Computed properties of ScZnGe (P-62m)

ScZnGe was built from ScRuGe (P-62m) by replacing Ru by Zn.

The geometry is from LDA (VASP, 500 eV cutoff) under symmetry constraints. Values from the machine-learned potential PET-OMat-S, rSCAN (GPAW) and PBEsol (GPAW) follow a separate relaxation.

Computing times, on virtual CPUs of a shared server
Method | k-points | One run
LDA (VASP) | 5×5×9 | not given
PBEsol (GPAW) | 5×5×9 | 2.4 min on 2 CPUs
rSCAN (GPAW) | 5×5×9 | 9.8 min on 8 CPUs
PET-OMat-S | n/a | under 1 s on 1 CPU
One run is the wall time to compute the 9-atom cell from scratch, at fixed geometry with those k-points, plus any analysis of its bands, orbitals and charges, which differs between methods.

The density of states is a broadened average over interpolated bands, and can be 20% or more from the value at the Fermi level itself.

Property | Method and value
Formation energy (eV/atom) | LDA gives −0.592, PET-OMat-S gives −0.543, rSCAN gives −0.571, PBEsol gives −0.571
Volume per atom (Å³) | LDA gives 16.44, PET-OMat-S gives 17.82, rSCAN gives 17.35, PBEsol gives 17.01
Bulk modulus (GPa) | PET-OMat-S gives 85
Density of states at E_F (states/eV per atom) | LDA gives 0.79, rSCAN gives 0.76, PBEsol gives 0.79
Shear modulus (GPa) | PET-OMat-S gives 37
Debye temperature from elasticity (K) | PET-OMat-S gives 324
Highest phonon at Γ (cm⁻¹) | PET-OMat-S gives 228

It has no band gap in LDA, and the states at the Fermi level are mainly Sc d.

At 0 K, local-orbital vdW-DF-C09 in the program SIESTA finds no imaginary vibration at the zone centre.

data_ScZnGe
_symmetry_space_group_name_H-M 'P-62m'
_symmetry_Int_Tables_number 189
_cell_length_a 6.658
_cell_length_b 6.658
_cell_length_c 3.854
_cell_angle_alpha 90
_cell_angle_beta 90
_cell_angle_gamma 120
loop_
_atom_site_label
_atom_site_fract_x
_atom_site_fract_y
_atom_site_fract_z
Sc1 0 0.5974 0
Ge1 0.3333 0.6667 0.5
Ge2 0 0 0
Zn1 0 0.2532 0.5